Relaxed structures: Ti3Ga

In Ti3Ga, one Ti atom in 18 was replaced by Mn or W. All runs used one cell of 24 atoms, in which the atoms and the lattice relaxed.

Mn substituting for Ti in Ti3Ga (P63/mmc), 1 in 18, spin-polarized, relaxed in r2SCAN:
24
Lattice="5.6665 0 4.6081 -2.8329 4.9286 4.6076 -2.8329 -4.9286 4.6076" pbc="T T T"
Ti -1.441 -0.856 3.472
Ti 1.42 -0.834 3.477
Ti -0.031 1.703 3.459
Ti -1.376 -4.07 5.766
Ga -2.833 -1.655 5.753
Mn 0 -1.706 5.76
Ga 2.833 -1.655 5.766
Ti -1.412 0.842 5.758
Ti 1.413 0.842 5.762
Ti 4.202 0.825 5.764
Ti -2.825 3.239 5.759
Ga 0 3.302 5.76
Ti 1.441 -0.856 8.048
Ti -1.42 -0.834 8.042
Ga -2.82 1.646 8.048
Ga -0.012 -3.283 8.079
Ti 2.834 -3.274 8.064
Ti -4.195 -0.818 8.069
Ga 2.834 1.634 8.064
Ti 0.032 1.703 8.061
Ti 1.363 4.111 8.058
Ti -0.007 -1.69 10.368
Ti 1.465 0.825 10.363
Ti -1.457 0.859 10.361

Mn substituting for Ti in Ti3Ga (P63/mmc), 1 in 18, spin-polarized, relaxed in PBEsol:
24
Lattice="5.6231 0 4.56 -2.8094 4.8291 4.5573 -2.8094 -4.8291 4.5573" pbc="T T T"
Ti -0.034 1.644 3.424
Ti -1.403 -0.874 3.477
Ti 1.387 -0.859 3.483
Ti -1.344 -3.901 5.709
Ga -2.813 -1.615 5.686
Mn 0.002 -1.643 5.698
Ga 2.816 -1.615 5.71
Ti -1.386 0.809 5.699
Ti 1.39 0.809 5.696
Ti 4.176 0.814 5.704
Ti -2.801 3.203 5.699
Ga 0.002 3.258 5.698
Ti -1.384 -0.859 7.913
Ti 1.407 -0.874 7.919
Ga -0.011 -3.227 7.985
Ti 2.813 -3.234 7.978
Ti -4.16 -0.81 7.978
Ga -2.795 1.602 7.968
Ti 0.038 1.644 7.972
Ga 2.813 1.593 7.978
Ti 1.354 4.019 7.975
Ti -1.462 0.928 10.244
Ti -0.005 -1.626 10.253
Ti 1.451 0.814 10.251

W substituting for Ti in Ti3Ga (P63/mmc), 1 in 18, relaxed in r2SCAN:
24
Lattice="5.7934 0 4.5987 -2.9035 4.818 4.6071 -2.9035 -4.818 4.6071" pbc="T T T"
Ti -1.505 -0.897 3.485
Ti 1.498 -0.893 3.467
Ti -0.04 1.543 3.489
Ga 2.914 -1.619 5.747
Ti 1.524 0.823 5.741
Ti -2.894 3.235 5.745
Ti -1.39 -3.877 5.76
Ga -2.925 -1.619 5.764
W -0.006 -1.375 5.755
Ti -1.535 0.823 5.77
Ti 4.31 0.851 5.758
Ga -0.006 3.227 5.755
Ti -1.509 -0.893 8.043
Ti 1.494 -0.897 8.026
Ti 0.029 1.543 8.022
Ti 1.371 3.971 8.05
Ti 2.891 -3.281 8.055
Ga -0.011 -3.218 8.056
Ti -4.286 -0.847 8.068
Ga -2.903 1.6 8.061
Ga 2.891 1.59 8.055
Ti -0.021 -1.582 10.373
Ti -1.525 0.941 10.358
Ti 1.472 0.851 10.351

W substituting for Ti in Ti3Ga (P63/mmc), 1 in 18, relaxed in PBEsol:
24
Lattice="5.7299 0 4.5723 -2.8724 4.7703 4.5817 -2.8724 -4.7703 4.5817" pbc="T T T"
Ti 1.491 -0.875 3.446
Ti -1.491 -0.882 3.465
Ti -0.032 1.519 3.465
Ti -1.376 -3.845 5.723
Ga -2.893 -1.603 5.733
Ga 2.88 -1.603 5.713
W -0.006 -1.362 5.723
Ti -1.512 0.821 5.734
Ti 1.5 0.821 5.712
Ti 4.263 0.839 5.723
Ti -2.865 3.21 5.723
Ga -0.006 3.193 5.723
Ga -0.015 -3.186 8.01
Ti 2.859 -3.248 8.009
Ti -1.503 -0.875 8.001
Ti 1.479 -0.882 7.981
Ti -4.253 -0.849 8.022
Ti 0.02 1.519 7.982
Ga -2.87 1.584 8.018
Ga 2.859 1.577 8.009
Ti 1.368 3.921 8.006
Ti -0.02 -1.56 10.306
Ti 1.455 0.839 10.296
Ti -1.509 0.926 10.305
